Relaxed structures: In3Al2N4As

In In3Al2N4As, one Al atom in 6 (next to 1 N) was replaced by B, Ge or Pb. All runs used one cell of 30 atoms, in which the atoms and the lattice relaxed.

B substituting for Al (next to 1 N) in In3Al2N4As (Cm), 1 in 6, relaxed in r2SCAN:
30
Lattice="-0.0004 6.0599 -0.0004 5.2478 -3.0303 -0.0004 -1.7476 -1.009 -14.3318" pbc="T T T"
Al 1.751 -1.015 -14.248
Al -0.004 2.024 -14.248
Al 3.505 2.024 -14.244
N 3.5 -2.015 -13.731
N 1.747 1.008 -13.742
N 0.005 4.039 -13.731
In 1.74 1.004 -11.55
In 3.5 -2.007 -11.543
In 0.012 4.034 -11.543
N -0.017 -0.01 -10.777
N 3.499 0.023 -10.778
N 1.77 3.018 -10.778
In -0.034 -0.02 -8.636
In 3.499 0.042 -8.636
In 1.786 3.009 -8.636
N 1.75 -1.01 -7.968
N 0 2.021 -7.968
N 3.5 2.02 -7.667
Al 1.75 -1.01 -6.125
Al 0 2.021 -6.125
B 3.499 2.02 -6.132
As 3.499 -2.219 -5.156
As 1.922 1.11 -5.156
As -0.172 4.14 -5.156
In 3.499 -2.032 -2.543
In 1.759 1.015 -2.543
In -0.01 4.046 -2.543
N 0.012 0.007 -1.774
N 3.498 -0.014 -1.779
N 1.737 3.036 -1.779

B substituting for Al (next to 1 N) in In3Al2N4As (Cm), 1 in 6, relaxed in PBEsol:
30
Lattice="-0.0001 6.042 -0.0001 5.2325 -3.0211 -0.0001 -1.7438 -1.0068 -14.3315" pbc="T T T"
Al 1.745 -1.013 -14.237
Al -0.005 2.017 -14.237
Al 3.494 2.017 -14.232
N 3.489 -2.009 -13.731
N 1.741 1.005 -13.743
N 0.004 4.026 -13.731
In 1.733 1.001 -11.554
In 3.489 -2.001 -11.546
In 0.012 4.022 -11.546
N -0.018 -0.01 -10.782
N 3.487 0.024 -10.782
N 1.764 3.008 -10.782
In -0.037 -0.021 -8.647
In 3.488 0.044 -8.647
In 1.782 2.999 -8.647
N 1.744 -1.008 -7.979
N -0.001 2.014 -7.979
N 3.488 2.014 -7.665
Al 1.744 -1.007 -6.134
Al 0 2.014 -6.134
B 3.489 2.014 -6.144
As 3.488 -2.224 -5.141
As 1.925 1.112 -5.141
As -0.182 4.133 -5.141
In 3.489 -2.026 -2.531
In 1.754 1.013 -2.531
In -0.01 4.035 -2.531
N 0.012 0.007 -1.773
N 3.488 -0.014 -1.777
N 1.732 3.028 -1.777

Ge substituting for Al (next to 1 N) in In3Al2N4As (Cm), 1 in 6, relaxed in r2SCAN:
30
Lattice="-0.0002 6.1193 -0.0003 5.2994 -3.0598 -0.0003 -1.7653 -1.0192 -14.5999" pbc="T T T"
Al 1.768 -1.02 -14.481
Al 0 2.041 -14.481
Al 3.535 2.041 -14.48
N 3.534 -2.038 -13.994
N 1.767 1.02 -13.995
N 0.002 4.08 -13.994
In 3.534 -2.035 -11.792
In 1.764 1.018 -11.793
In 0.004 4.078 -11.792
N -0.006 -0.003 -11.043
N 3.533 0.008 -11.043
N 1.774 3.056 -11.043
In -0.001 0 -8.907
In 3.533 0.002 -8.907
In 1.768 3.059 -8.907
N 1.767 -1.02 -8.148
N 0 2.04 -8.148
N 3.533 2.04 -8.054
Al 1.767 -1.02 -6.316
Al 0 2.04 -6.316
Ge 3.533 2.04 -6.162
As 3.533 -1.996 -5.129
As 1.729 0.998 -5.129
As 0.038 4.058 -5.129
In 3.533 -2.043 -2.466
In 1.769 1.021 -2.466
In -0.003 4.081 -2.466
N 0.002 0.001 -1.758
N 3.533 -0.002 -1.759
N 1.764 3.061 -1.759

Ge substituting for Al (next to 1 N) in In3Al2N4As (Cm), 1 in 6, relaxed in PBEsol:
30
Lattice="-0.0002 6.1036 -0.0003 5.2858 -3.052 -0.0003 -1.7605 -1.0164 -14.5819" pbc="T T T"
Al 1.763 -1.017 -14.453
Al 0.001 2.036 -14.453
Al 3.526 2.036 -14.452
N 3.525 -2.033 -13.975
N 1.762 1.017 -13.977
N 0.002 4.069 -13.975
In 3.525 -2.029 -11.779
In 1.759 1.016 -11.78
In 0.005 4.067 -11.779
N -0.006 -0.004 -11.034
N 3.525 0.009 -11.034
N 1.77 3.048 -11.034
In -0.004 -0.002 -8.901
In 3.524 0.006 -8.901
In 1.767 3.049 -8.901
N 1.763 -1.017 -8.157
N 0.001 2.035 -8.157
N 3.524 2.035 -8.05
Al 1.762 -1.017 -6.32
Al 0 2.035 -6.32
Ge 3.524 2.035 -6.149
As 3.524 -1.981 -5.11
As 1.716 0.991 -5.11
As 0.046 4.043 -5.11
In 3.524 -2.038 -2.458
In 1.765 1.019 -2.458
In -0.003 4.071 -2.458
N 0.002 0.001 -1.755
N 3.524 -0.002 -1.756
N 1.76 3.053 -1.756

Pb substituting for Al (next to 1 N) in In3Al2N4As (Cm), 1 in 6, relaxed in r2SCAN:
30
Lattice="-0.0002 6.15 -0.0002 5.3259 -3.0752 -0.0002 -1.7744 -1.0244 -14.7822" pbc="T T T"
Al 1.776 -1.02 -14.642
Al 0.005 2.048 -14.642
Al 3.547 2.048 -14.645
N 3.551 -2.053 -14.165
N 1.779 1.027 -14.157
N -0.002 4.102 -14.165
In 3.551 -2.058 -11.96
In 1.783 1.03 -11.954
In -0.007 4.105 -11.96
N 0.012 0.007 -11.225
N 3.552 -0.014 -11.225
N 1.764 3.083 -11.225
In 0.023 0.013 -9.081
In 3.552 -0.026 -9.081
In 1.753 3.089 -9.081
N 3.551 2.05 -8.446
N 1.776 -1.024 -8.251
N 0.001 2.05 -8.251
Al 1.776 -1.025 -6.412
Al 0.001 2.05 -6.412
Pb 3.551 2.05 -6.223
As 3.551 -1.806 -5.091
As 1.565 0.904 -5.091
As 0.211 3.978 -5.091
In 3.55 -2.043 -2.435
In 1.769 1.021 -2.435
In 0.006 4.096 -2.435
N -0.009 -0.005 -1.743
N 3.55 0.009 -1.74
N 1.783 3.07 -1.74

Pb substituting for Al (next to 1 N) in In3Al2N4As (Cm), 1 in 6, relaxed in PBEsol:
30
Lattice="0 6.0941 0.0003 5.2777 -3.047 0.0003 -1.7607 -1.0165 -14.9016" pbc="T T T"
Al 1.759 -1.01 -14.739
Al 0.005 2.028 -14.739
Al 3.512 2.028 -14.743
N 3.518 -2.036 -14.27
N 1.762 1.017 -14.259
N -0.004 4.064 -14.27
In 3.517 -2.042 -12.068
In 1.767 1.02 -12.061
In -0.01 4.067 -12.068
N 0.011 0.007 -11.327
N 3.519 -0.018 -11.326
N 1.744 3.056 -11.326
In 0.01 0.006 -9.185
In 3.518 -0.015 -9.184
In 1.746 3.054 -9.184
N 3.517 2.03 -8.537
N 1.758 -1.016 -8.356
N -0.001 2.03 -8.356
Al 1.757 -1.016 -6.519
Al -0.001 2.03 -6.519
Pb 3.517 2.03 -6.267
As 3.516 -1.725 -5.086
As 1.492 0.862 -5.085
As 0.264 3.908 -5.086
In 3.519 -2.022 -2.432
In 1.754 1.012 -2.431
In 0.008 4.059 -2.432
N -0.01 -0.006 -1.732
N 3.52 0.012 -1.727
N 1.771 3.042 -1.727
